Computed properties of FrRbK2BrCl3 (Pm)

FrRbK2BrCl3 was modelled from CsRbK2Cl4 (P2/m) by replacing Cs by Fr, then replacing 25% of the Cl by Br in an ordered pattern.

How was it computed?
Structure relaxed by r2SCAN in the program VASP. Relaxed separately: the hybrid HSE06 (VASP), PBEsol (VASP) and the machine-learned potential PET-MAD-S 1.6.

Computing times, on virtual CPUs of a shared Intel Xeon server
Method | k-points | One run
r2SCAN (VASP) | 4×6×4 | 4.1 min on 2 CPUs
PBEsol (VASP) | 4×6×4 | 3.3 min on 1 CPU
LAK (VASP) | 4×6×4 | 5.8 min on 2 CPUs
MS1 (VASP) | 4×6×4 | 3 min on 4 CPUs
HSE06 (VASP) | 2×4×2 | 3.2 min on 16 CPUs
PET-MAD-S 1.6 | n/a | under 1 s on 1 CPU
One run is the wall time to compute the 8-atom cell from scratch, at fixed geometry with those k-points, plus any analysis of its bands, orbitals and charges, which differs between methods. Semilocal runs correct the energies, forces and stresses of HSE06 (VASP) for a coarse k-mesh, and a single run's time leaves them out.

The formation energy's elemental references include the Br2 molecule. The HSE06 k-mesh is coarse, which can put its gap about 0.05 eV off.

Where are the atoms?
The crystal is monoclinic (Pm). Its primitive cell in extended XYZ format, in Å:
8
Lattice="8.1658 0 -0.0152 0 4.6767 0 -2.7338 0 7.777" pbc="T T T"
Br 0.071 0 5.673
Cl 5.357 0 2.095
Cl 1.451 2.338 2.142
Cl 4 2.338 5.6
K 6.748 2.338 3.822
K 2.763 0 3.849
Rb 4.121 2.338 0.056
Fr 8.117 0 0.018

Fr has 1 Br at 3.57 and 5 Cl at 3.45 to 3.49 Å; Rb has 2 Br at 3.44 and 4 Cl at 3.34 to 3.44 Å.

What does the calculation predict?
Property | r2SCAN | HSE06 | PBEsol | PET-MAD-S 1.6
Band gap (eV) | 5.09 | 5.66 | 4.47 | n/a
Formation energy (eV/atom) | −2.151 | −1.992 | −1.918 | −2.159
Volume per atom (Å³) | 37.10 | 37.96 | 36.00 | 37.47
Mean static permittivity | n/a | n/a | 6.0 | n/a
Bulk modulus (GPa) | 16 | n/a | 16 | 15
Harmonic-mean electron mass (m_e) | 0.412 | n/a | 0.391 | n/a
Long-wavelength refractive index | n/a | n/a | 1.59 | n/a
Shear modulus (GPa) | 8 | n/a | 8 | 8

In r2SCAN the gap is direct; the valence edge is mainly Br p.

What is known of its stability?
At 0 K, PBEsol finds no imaginary vibration at the zone centre.